Relaxed structures: RuCoCu2Al4

In RuCoCu2Al4, one Al atom in 16 (next to 6 Al, 4 Co and 4 Cu) was replaced by Zn, Cd or Sn. All runs used one cell of 32 atoms, in which the atoms and the lattice relaxed.

RuCoCu2Al4 (P4mm), spin-polarized, relaxed in r2SCAN:
{"group": "P4mm", "cell": {"a": 2.964, "c": 11.542}, "sites": [["Al", "1a", 0, 0, 0.0044], ["Al", "1a", 0, 0, 0.2393], ["Al", "1a", 0, 0, 0.4978], ["Al", "1a", 0, 0, 0.758], ["Co", "1b", 0.5, 0.5, 0.1288], ["Cu", "1b", 0.5, 0.5, 0.3686], ["Cu", "1b", 0.5, 0.5, 0.626], ["Ru", "1b", 0.5, 0.5, 0.8772]]}

RuCoCu2Al4 (P4mm), spin-polarized, relaxed in PBEsol:
{"group": "P4mm", "cell": {"a": 2.957, "c": 11.523}, "sites": [["Al", "1a", 0, 0, 0.0041], ["Al", "1a", 0, 0, 0.2396], ["Al", "1a", 0, 0, 0.4977], ["Al", "1a", 0, 0, 0.7576], ["Co", "1b", 0.5, 0.5, 0.1289], ["Cu", "1b", 0.5, 0.5, 0.3686], ["Cu", "1b", 0.5, 0.5, 0.6261], ["Ru", "1b", 0.5, 0.5, 0.8773]]}

Zn substituting for Al (next to 6 Al, 4 Co and 4 Cu) in RuCoCu2Al4 (P4mm), 1 in 16, spin-polarized, relaxed in r2SCAN:
{"group": "I4mm", "cell": {"a": 5.918, "c": 23.147}, "sites": [["Al", "2a", 0, 0, 0.1209], ["Al", "2a", 0, 0, 0.2509], ["Al", "2a", 0, 0, 0.4965], ["Al", "2a", 0, 0, 0.6206], ["Al", "2a", 0, 0, 0.7514], ["Al", "2a", 0, 0, 0.8806], ["Al", "2a", 0, 0, 0.9976], ["Al", "4b", 0, 0.5, 0.1208], ["Al", "4b", 0, 0.5, 0.2513], ["Al", "4b", 0, 0.5, 0.3808], ["Al", "4b", 0, 0.5, 0.4977], ["Co", "8c", 0.2476, 0.2476, 0.9362], ["Cu", "8c", 0.2495, 0.2495, 0.6868], ["Cu", "8c", 0.2499, 0.2499, 0.8161], ["Ru", "8c", 0.2499, 0.2499, 0.5613], ["Zn", "2a", 0, 0, 0.3787]]}

Zn substituting for Al (next to 6 Al, 4 Co and 4 Cu) in RuCoCu2Al4 (P4mm), 1 in 16, spin-polarized, relaxed in PBEsol:
{"group": "I4mm", "cell": {"a": 5.902, "c": 23.108}, "sites": [["Al", "2a", 0, 0, 0.1212], ["Al", "2a", 0, 0, 0.2511], ["Al", "2a", 0, 0, 0.4967], ["Al", "2a", 0, 0, 0.621], ["Al", "2a", 0, 0, 0.7515], ["Al", "2a", 0, 0, 0.8802], ["Al", "2a", 0, 0, 0.9978], ["Al", "4b", 0, 0.5, 0.1212], ["Al", "4b", 0, 0.5, 0.2513], ["Al", "4b", 0, 0.5, 0.3804], ["Al", "4b", 0, 0.5, 0.4979], ["Co", "8c", 0.2477, 0.2477, 0.9361], ["Cu", "8c", 0.2497, 0.2497, 0.6868], ["Cu", "8c", 0.2498, 0.2498, 0.8159], ["Ru", "8c", 0.2498, 0.2498, 0.5613], ["Zn", "2a", 0, 0, 0.3782]]}

Cd substituting for Al (next to 6 Al, 4 Co and 4 Cu) in RuCoCu2Al4 (P4mm), 1 in 16, spin-polarized, relaxed in r2SCAN:
{"group": "I4mm", "cell": {"a": 5.947, "c": 23.294}, "sites": [["Al", "2a", 0, 0, 0.1202], ["Al", "2a", 0, 0, 0.251], ["Al", "2a", 0, 0, 0.4978], ["Al", "2a", 0, 0, 0.621], ["Al", "2a", 0, 0, 0.7463], ["Al", "2a", 0, 0, 0.884], ["Al", "2a", 0, 0, 0.9994], ["Al", "4b", 0, 0.5, 0.1208], ["Al", "4b", 0, 0.5, 0.2508], ["Al", "4b", 0, 0.5, 0.3818], ["Al", "4b", 0, 0.5, 0.4988], ["Cd", "2a", 0, 0, 0.373], ["Co", "8c", 0.2446, 0.2446, 0.9384], ["Cu", "8c", 0.2312, 0.2312, 0.814], ["Cu", "8c", 0.2465, 0.2465, 0.1862], ["Ru", "8c", 0.2496, 0.2496, 0.5621]]}

Cd substituting for Al (next to 6 Al, 4 Co and 4 Cu) in RuCoCu2Al4 (P4mm), 1 in 16, spin-polarized, relaxed in PBEsol:
{"group": "I4mm", "cell": {"a": 5.926, "c": 23.268}, "sites": [["Al", "2a", 0, 0, 0.1202], ["Al", "2a", 0, 0, 0.2517], ["Al", "2a", 0, 0, 0.4979], ["Al", "2a", 0, 0, 0.6215], ["Al", "2a", 0, 0, 0.7459], ["Al", "2a", 0, 0, 0.8837], ["Al", "2a", 0, 0, 0.9997], ["Al", "4b", 0, 0.5, 0.1211], ["Al", "4b", 0, 0.5, 0.2508], ["Al", "4b", 0, 0.5, 0.3814], ["Al", "4b", 0, 0.5, 0.4991], ["Cd", "2a", 0, 0, 0.3726], ["Co", "8c", 0.2449, 0.2449, 0.9384], ["Cu", "8c", 0.2306, 0.2306, 0.8139], ["Cu", "8c", 0.2452, 0.2452, 0.1862], ["Ru", "8c", 0.2494, 0.2494, 0.5621]]}

Sn substituting for Al (next to 6 Al, 4 Co and 4 Cu) in RuCoCu2Al4 (P4mm), 1 in 16, spin-polarized, relaxed in r2SCAN:
{"group": "I4mm", "cell": {"a": 5.982, "c": 23.109}, "sites": [["Al", "2a", 0, 0, 0.1204], ["Al", "2a", 0, 0, 0.2507], ["Al", "2a", 0, 0, 0.5004], ["Al", "2a", 0, 0, 0.6218], ["Al", "2a", 0, 0, 0.7455], ["Al", "2a", 0, 0, 0.8833], ["Al", "2a", 0, 0, 0.9997], ["Al", "4b", 0, 0.5, 0.1212], ["Al", "4b", 0, 0.5, 0.2505], ["Al", "4b", 0, 0.5, 0.381], ["Al", "4b", 0, 0.5, 0.4991], ["Co", "8c", 0.2469, 0.2469, 0.937], ["Cu", "8c", 0.2315, 0.2315, 0.8133], ["Cu", "8c", 0.2452, 0.2452, 0.1869], ["Ru", "8c", 0.2498, 0.2498, 0.5624], ["Sn", "2a", 0, 0, 0.3758]]}

Sn substituting for Al (next to 6 Al, 4 Co and 4 Cu) in RuCoCu2Al4 (P4mm), 1 in 16, spin-polarized, relaxed in PBEsol:
{"group": "I4mm", "cell": {"a": 5.969, "c": 23.046}, "sites": [["Al", "2a", 0, 0, 0.1204], ["Al", "2a", 0, 0, 0.2511], ["Al", "2a", 0, 0, 0.5004], ["Al", "2a", 0, 0, 0.6221], ["Al", "2a", 0, 0, 0.7451], ["Al", "2a", 0, 0, 0.8835], ["Al", "2a", 0, 0, 0.9998], ["Al", "4b", 0, 0.5, 0.1215], ["Al", "4b", 0, 0.5, 0.2506], ["Al", "4b", 0, 0.5, 0.3808], ["Al", "4b", 0, 0.5, 0.4993], ["Co", "8c", 0.2475, 0.2475, 0.937], ["Cu", "8c", 0.2302, 0.2302, 0.8133], ["Cu", "8c", 0.2444, 0.2444, 0.1869], ["Ru", "8c", 0.2497, 0.2497, 0.5624], ["Sn", "2a", 0, 0, 0.3753]]}
